Relaxed structures: ZrO2

One point defect at a time was put into ZrO2: Zr vacancy; Li interstitial. The perfect cell has 24 atoms. Its lattice was held, and the atoms relaxed.

A neutral Li interstitial in ZrO2 (P21/c), 24-atom cell, relaxed in PBEsol:
25
Lattice="4.2511 0 5.2147 -5.1279 5.2116 0.0072 -5.1279 -5.2116 0.0072" pbc="T T T"
O -7.442 1.325 0.109
O -2.236 1.391 0.051
O -0.552 -0.855 0.871
O -5.646 -0.765 0.897
Zr -3.772 0.255 1.038
Zr -9.031 0.202 1.083
Zr -1.69 2.834 1.522
Zr -1.715 -2.392 1.559
O -5.045 -3.438 1.764
O -5.081 1.735 1.797
Li -5.934 0.259 2.421
O -3.246 -1.242 2.536
O -3.308 3.926 2.534
O -2.697 -4.018 2.696
O -2.709 1.268 2.705
O -0.925 3.518 3.406
O -0.947 -1.776 3.478
Zr -4.327 -2.797 3.674
Zr -4.329 2.352 3.72
Zr -2.101 -0.216 4.144
Zr 2.861 -0.293 4.253
O -5.52 0.763 4.33
O -0.332 0.852 4.372
O -3.697 -1.338 5.137
O 1.312 -1.412 5.198
